Crystal record: Rb3PBr6 (Fm-3m)

This crystal was modelled from Cs3PBr6 (Fm-3m; itself made from Cs3AsBr6 by substitution) by replacing Cs by Rb.

How was it computed?
The geometry is from PBE (GPAW, 550 eV cutoff) under symmetry constraints. Single-point runs followed with the hybrid B3LYP (VASP). Values from the machine-learned potential SevenNet-0 follow a separate relaxation.

Computing times, on virtual CPUs of a shared server
Method | k-points | One run
PBE (GPAW) | 4×4×4 | 2.5 min on 2 CPUs
B3LYP (VASP) | 2×2×2 | not given
SevenNet-0 | n/a | under 1 s on 1 CPU
One run is the wall time to compute the 10-atom cell from scratch, at fixed geometry with those k-points, plus any analysis of its bands, orbitals and charges, which differs between methods.

A machine-learned potential finds that this structure, once disturbed, distorts and gains at least 33 meV per atom. The formation energy's elemental references include the Br2 molecule and orthorhombic P.

Where are the atoms?
data_Rb3PBr6
_symmetry_space_group_name_H-M 'Fm-3m'
_symmetry_Int_Tables_number 225
_cell_length_a 11.659
_cell_length_b 11.659
_cell_length_c 11.659
_cell_angle_alpha 90
_cell_angle_beta 90
_cell_angle_gamma 90
loop_
_atom_site_label
_atom_site_fract_x
_atom_site_fract_y
_atom_site_fract_z
P1 0 0 0
Br1 0 0 0.2219
Rb1 0.25 0.25 0.25
Rb2 0 0 0.5

What does the calculation predict?
Property | PBE | B3LYP | SevenNet-0
Band gap (eV) | 2.54 | 3.74 | n/a
Formation energy (eV/atom) | −1.217 | n/a | −1.205
Volume per atom (Å³) | 39.63 | n/a | 39.26
Harmonic-mean electron mass (m_e) | 0.508 | n/a | n/a

In PBE the gap is direct; the valence edge is mainly Br p and P s; the conduction edge is mainly P p and Br p. Local-orbital vdW-DF-cx in the program SIESTA disagrees on the formation energy, giving −1.603 eV/atom.

What is known of its stability?
At 0 K, SevenNet-0 finds it unstable, with imaginary vibration at the zone centre (down to 35i cm⁻¹).